Relaxed structures: TiNbCo6

A uniaxial stress strained TiNbCo6 along [001]. Positive strain is tensile. The atoms and the rest of the lattice relaxed, so that the only stress is the imposed one.

TiNbCo6 (P4/mmm), -2% uniaxial strain along [001], relaxed in PBEsol (VASP):
{"group": "P4/mmm", "cell": {"a": 3.582, "c": 6.949}, "sites": [["Co", "1c", 0.5, 0.5, 0], ["Co", "1d", 0.5, 0.5, 0.5], ["Co", "4i", 0, 0.5, 0.2545], ["Nb", "1a", 0, 0, 0], ["Ti", "1b", 0, 0, 0.5]]}

TiNbCo6 (P4/mmm), -1% uniaxial strain along [001], relaxed in PBEsol (VASP):
{"group": "P4/mmm", "cell": {"a": 3.569, "c": 7.02}, "sites": [["Co", "1c", 0.5, 0.5, 0], ["Co", "1d", 0.5, 0.5, 0.5], ["Co", "4i", 0, 0.5, 0.2543], ["Nb", "1a", 0, 0, 0], ["Ti", "1b", 0, 0, 0.5]]}

TiNbCo6 (P4/mmm), +1% uniaxial strain along [001], relaxed in PBEsol (VASP):
{"group": "P4/mmm", "cell": {"a": 3.545, "c": 7.161}, "sites": [["Co", "1c", 0.5, 0.5, 0], ["Co", "1d", 0.5, 0.5, 0.5], ["Co", "4i", 0, 0.5, 0.2539], ["Nb", "1a", 0, 0, 0], ["Ti", "1b", 0, 0, 0.5]]}

TiNbCo6 (P4/mmm), +2% uniaxial strain along [001], relaxed in PBEsol (VASP):
{"group": "P4/mmm", "cell": {"a": 3.533, "c": 7.232}, "sites": [["Co", "1c", 0.5, 0.5, 0], ["Co", "1d", 0.5, 0.5, 0.5], ["Co", "4i", 0, 0.5, 0.2537], ["Nb", "1a", 0, 0, 0], ["Ti", "1b", 0, 0, 0.5]]}

TiNbCo6 (P4/mmm), +2% uniaxial strain along [001], other dimensions held, relaxed in PBEsol (VASP):
{"group": "P4/mmm", "cell": {"a": 3.557, "c": 7.232}, "sites": [["Co", "1c", 0.5, 0.5, 0], ["Co", "1d", 0.5, 0.5, 0.5], ["Co", "4i", 0, 0.5, 0.2536], ["Nb", "1a", 0, 0, 0], ["Ti", "1b", 0, 0, 0.5]]}
